Relaxed structures: HfTe2

In HfTe2, every Hf atom was replaced by Zr or Sn. Each began in the structure of HfTe2, and the atoms and the lattice relaxed within its symmetry.

SnTe2 (P-3m1), relaxed in rev-vdW-DF2 (CP2K):
{"group": "P-3m1", "cell": {"a": 4.432, "c": 5.76}, "sites": [["Sn", "1a", 0, 0, 0], ["Te", "2d", "1/3", "2/3", 0.307]]}
